Relaxed structures: HfNi2Si2

Hydrostatic pressure was applied to HfNi2Si2. The atoms and the lattice relaxed at each pressure.

HfNi2Si2 (I4/mmm), at 3 GPa, relaxed in PBE (VASP):
{"group": "I4/mmm", "cell": {"a": 3.729, "c": 9.652}, "sites": [["Hf", "2a", 0, 0, 0], ["Ni", "4d", 0, 0.5, 0.25], ["Si", "4e", 0, 0, 0.3814]]}

HfNi2Si2 (I4/mmm), at 6 GPa, relaxed in PBE (VASP):
{"group": "I4/mmm", "cell": {"a": 3.707, "c": 9.617}, "sites": [["Hf", "2a", 0, 0, 0], ["Ni", "4d", 0, 0.5, 0.25], ["Si", "4e", 0, 0, 0.3816]]}

HfNi2Si2 (I4/mmm), at 9 GPa, relaxed in PBE (VASP):
{"group": "I4/mmm", "cell": {"a": 3.686, "c": 9.585}, "sites": [["Hf", "2a", 0, 0, 0], ["Ni", "4d", 0, 0.5, 0.25], ["Si", "4e", 0, 0, 0.3819]]}
